Relaxed structures: In2Al2N3P

One point defect at a time was put into In2Al2N3P: P vacancy (next to 2 Al and 2 In); In-on-P antisite (next to 2 Al and 2 In). The perfect cell has 32 atoms. Its lattice was held, and the atoms relaxed.

In2Al2N3P (Pm), relaxed in r2SCAN+D3(BJ)-ATM:
{"group": "Pm", "cell": {"a": 5.573, "b": 3.422, "c": 12.269, "beta": 91.01}, "sites": [["Al", "1a", 0.4881, 0, 0.181], ["Al", "1a", 0.9953, 0, 0.3414], ["Al", "1b", 0.5323, 0.5, 0.9589], ["Al", "1b", 0.991, 0.5, 0.5584], ["In", "1a", 0.0311, 0, 0.7966], ["In", "1a", 0.4938, 0, 0.6374], ["In", "1b", 0.4939, 0.5, 0.3994], ["In", "1b", 0.9824, 0.5, 0.1252], ["N", "1a", 0.0998, 0, 0.6218], ["N", "1a", 0.1483, 0, 0.2047], ["N", "1a", 0.6509, 0, 0.3178], ["N", "1b", 0.0906, 0.5, 0.4103], ["N", "1b", 0.586, 0.5, 0.1114], ["N", "1b", 0.6506, 0.5, 0.5619], ["P", "1a", 0.5998, 0, 0.8374], ["P", "1b", 0.1261, 0.5, 0.9362]]}

A neutral P vacancy (next to 2 Al and 2 In) in In2Al2N3P (Pm), 32-atom cell, relaxed in r2SCAN:
31
Lattice="5.5878 3.4298 -0.0426 -5.5878 3.4298 0.0426 -0.0928 -3.4298 12.2986" pbc="T T T"
N -2.282 1.721 1.409
N 3.305 1.709 1.366
In -0.044 1.728 1.475
In -0.044 5.131 1.475
Al 2.756 3.43 2.224
Al -2.845 3.43 2.262
N 0.824 0 2.475
N 0.835 3.43 2.489
N -1.978 3.43 3.946
N 3.62 3.43 3.891
Al -0.046 0 4.179
Al -0.05 3.43 4.19
In 2.737 1.724 4.925
In -2.851 1.706 4.967
N 0.477 1.714 5.034
N -5.111 1.716 5.076
Al -0.101 -1.712 6.872
N -2.011 1.66 6.943
Al -0.101 1.712 6.872
N 3.577 1.769 6.901
N 0.583 0 7.636
N 0.421 3.43 7.678
In 2.802 0 7.891
In -2.993 0 7.954
In 0.154 0 9.76
In -0.668 3.43 9.806
P -2.24 0 10.376
P 0.675 -1.843 11.384
P 0.675 1.843 11.384
Al 2.952 1.568 11.798
Al -2.636 1.862 11.84

A neutral P vacancy (next to 2 Al and 2 In) in In2Al2N3P (Pm), 32-atom cell, relaxed in PBEsol:
31
Lattice="5.5713 3.4168 -0.0448 -5.5713 3.4168 0.0448 -0.0972 -3.4168 12.3186" pbc="T T T"
N -2.275 1.715 1.423
N 3.297 1.702 1.379
In -0.046 1.715 1.464
In -0.046 5.119 1.464
Al 2.746 3.417 2.228
Al -2.836 3.417 2.263
N 0.815 0 2.476
N 0.818 3.417 2.477
N 3.596 3.417 3.908
N -1.985 3.417 3.965
Al -0.053 0 4.185
Al -0.06 3.417 4.193
In 2.717 1.719 4.935
In -2.854 1.698 4.98
N 0.473 1.708 5.042
N -5.098 1.709 5.087
Al -0.108 -1.707 6.883
Al -0.108 1.707 6.883
N 3.55 1.76 6.914
N -2.021 1.657 6.959
N 0.554 0 7.658
N 0.433 3.417 7.688
In 2.746 0 7.882
In -2.967 0 7.998
In -0.703 3.417 9.733
In 0.187 0 9.807
P -2.22 0 10.439
P 0.69 -1.943 11.386
P 0.69 1.943 11.386
Al 2.979 1.464 11.823
Al -2.592 1.952 11.867

A neutral P vacancy (next to 2 Al and 2 In) in In2Al2N3P (Pm), 32-atom cell, relaxed in r2SCAN+D3(BJ)-ATM:
31
Lattice="5.5725 3.4216 -0.0495 -5.5725 3.4216 0.0495 -0.1081 -3.4216 12.2685" pbc="T T T"
N -2.28 1.716 1.405
N 3.293 1.706 1.356
In -0.047 1.725 1.473
In -0.047 5.119 1.473
Al 2.745 3.422 2.212
Al -2.841 3.422 2.257
N 0.819 0 2.47
N 0.83 3.422 2.484
N -1.975 3.422 3.937
N 3.607 3.422 3.876
Al -0.05 0 4.172
Al -0.054 3.422 4.183
In 2.723 1.72 4.906
In -2.85 1.702 4.956
N 0.471 1.71 5.022
N -5.101 1.712 5.072
Al -0.108 -1.707 6.857
N -2.013 1.657 6.928
Al -0.108 1.707 6.857
N 3.559 1.765 6.878
N 0.573 0 7.619
N 0.411 3.422 7.662
In -2.993 0 7.934
In 2.786 0 7.872
In 0.145 0 9.738
In -0.681 3.422 9.779
P -2.246 0 10.349
P 0.654 -1.843 11.359
P 0.654 1.843 11.359
Al 2.928 1.574 11.76
Al -2.645 1.848 11.809

A neutral In-on-P antisite (next to 2 Al and 2 In) in In2Al2N3P (Pm), 32-atom cell, relaxed in r2SCAN:
32
Lattice="5.5878 3.4298 -0.0426 -5.5878 3.4298 0.0426 -0.0928 -3.4298 12.2986" pbc="T T T"
N 3.253 1.675 1.495
N -2.335 1.755 1.537
In -0.109 1.716 1.554
In -0.109 5.143 1.554
Al 2.695 3.43 2.258
Al -2.894 3.43 2.364
N 0.789 0 2.516
N 0.798 3.43 2.51
N 3.601 3.43 3.898
N -1.988 3.43 3.995
Al -0.074 0 4.197
Al -0.069 3.43 4.195
In -2.886 1.701 4.926
In 2.702 1.729 4.884
N 0.469 1.717 4.988
N 0.469 5.143 4.988
Al -0.099 -1.726 6.801
Al -0.099 1.726 6.801
N 3.599 1.705 6.824
N -1.989 1.725 6.866
N 0.427 0 7.52
N 0.602 3.43 7.517
In 2.653 0 7.703
In -2.807 0 7.794
In 0.195 0 9.722
In 0.258 3.43 9.676
P -2.276 0 10.333
In 3.243 0 10.266
P 0.594 -1.721 11.501
P 0.594 1.721 11.501
Al -2.775 -1.609 12.028
Al -2.775 1.609 12.028

A neutral In-on-P antisite (next to 2 Al and 2 In) in In2Al2N3P (Pm), 32-atom cell, relaxed in PBEsol:
32
Lattice="5.5713 3.4168 -0.0448 -5.5713 3.4168 0.0448 -0.0972 -3.4168 12.3186" pbc="T T T"
N -2.339 1.745 1.545
N 3.232 1.672 1.5
In -0.127 1.711 1.56
In -0.127 5.123 1.56
Al 2.675 3.417 2.26
Al -2.898 3.417 2.366
N 0.771 0 2.514
N 0.78 3.417 2.513
N 3.581 3.417 3.907
N -1.99 3.417 4.003
Al -0.079 0 4.207
Al -0.073 3.417 4.206
In -2.882 1.697 4.937
In 2.689 1.72 4.892
N 0.472 1.709 4.998
N 0.472 5.125 4.998
Al -0.088 -1.723 6.816
Al -0.088 1.723 6.816
N 3.592 1.692 6.829
N -1.98 1.725 6.874
N 0.44 0 7.54
N 0.609 3.417 7.528
In 2.656 0 7.73
In -2.787 0 7.784
In 0.174 0 9.722
In 0.343 3.417 9.694
P -2.303 0 10.338
In 3.289 0 10.285
P 0.556 -1.697 11.519
P 0.556 1.697 11.519
Al -2.779 -1.611 12.048
Al -2.779 1.611 12.048

A neutral In-on-P antisite (next to 2 Al and 2 In) in In2Al2N3P (Pm), 32-atom cell, relaxed in r2SCAN+D3(BJ)-ATM:
32
Lattice="5.5725 3.4216 -0.0495 -5.5725 3.4216 0.0495 -0.1081 -3.4216 12.2685" pbc="T T T"
N 3.238 1.671 1.488
N -2.334 1.751 1.537
In -0.116 1.712 1.552
In -0.116 5.131 1.552
Al 2.683 3.422 2.247
Al -2.891 3.422 2.36
N 0.783 0 2.51
N 0.791 3.422 2.504
N 3.587 3.422 3.884
N -1.987 3.422 3.988
Al -0.079 0 4.189
Al -0.074 3.422 4.186
In -2.885 1.697 4.915
In 2.687 1.725 4.866
N 0.463 1.713 4.975
N 0.463 5.131 4.975
Al -0.104 -1.723 6.785
Al -0.104 1.723 6.785
N 3.583 1.699 6.802
N -1.99 1.723 6.852
N 0.417 0 7.499
N 0.596 3.422 7.494
In 2.637 0 7.682
In -2.802 0 7.777
In 0.257 3.422 9.649
In 0.187 0 9.696
In 3.234 0 10.237
P -2.286 0 10.31
P 0.567 -1.715 11.475
P 0.567 1.715 11.475
Al -2.787 -1.608 12
Al -2.787 1.608 12
